Crystal record: Fe2CoPt2MnNi2 (C2/m)

Fe2CoPt2MnNi2 was derived from Fe2CoPt2Ni3 (C2/m; itself made from Ni3Fe by substitution) by replacing 33.3% of the Ni by Mn in an ordered pattern.

Method
Structure relaxed by PBE in a DFT program. Also run on that structure: r2SCAN. Relaxed separately: the machine-learned potential MACE-MPA-0.

Computing times, on virtual CPUs of a shared Intel Xeon (Granite Rapids) server
Method | k-points | One run
PBE | 9×9×9 | 77 s on 16 CPUs
r2SCAN | 9×9×9 | 2.1 min on 8 CPUs
MACE-MPA-0 | n/a | under 1 s on 1 CPU
One run is the wall time to compute the 8-atom cell from scratch, at fixed geometry with those k-points, plus any analysis of its bands, orbitals and charges, which differs between methods.

The density of states is a broadened average over interpolated bands, and can be 20% or more from the value at the Fermi level itself. The formation energy's elemental references include antiferromagnetic fcc Mn. The spins were started parallel, and another order may lie lower.

Structure
Monoclinic, C2/m (No. 12), with a = 9.037 Å, b = 5.321 Å, c = 5.229 Å, β = 125.2°
Fe 2a (0, 0, 0), 2d (0, 1/2, 1/2)
Co 2c (0, 0, 1/2)
Mn 2b (0, 1/2, 0)
Ni 4e (1/4, 1/4, 0)
Pt 4f (1/4, 1/4, 1/2)

Properties
Formation energy (eV/atom): PBE gives −0.119, MACE-MPA-0 gives −0.122
Spin moment per atom (μB): PBE gives 1.58, r2SCAN gives 1.75
Volume per atom (Å³): PBE gives 12.84, MACE-MPA-0 gives 12.96
Bulk modulus (GPa): MACE-MPA-0 gives 193
Density of states within 0.4 eV of E_F (states/eV per atom): PBE gives 0.85, r2SCAN gives 0.59

It has no band gap in PBE.

Stability
At 0 K, MACE-MPA-0 finds no imaginary vibration in a supercell of 64 atoms. Its PBE energy of mixing from Fe2CoPt2Ni3 and Fe2CoPt2Mn3 in the C2/m structure is −55 meV/atom.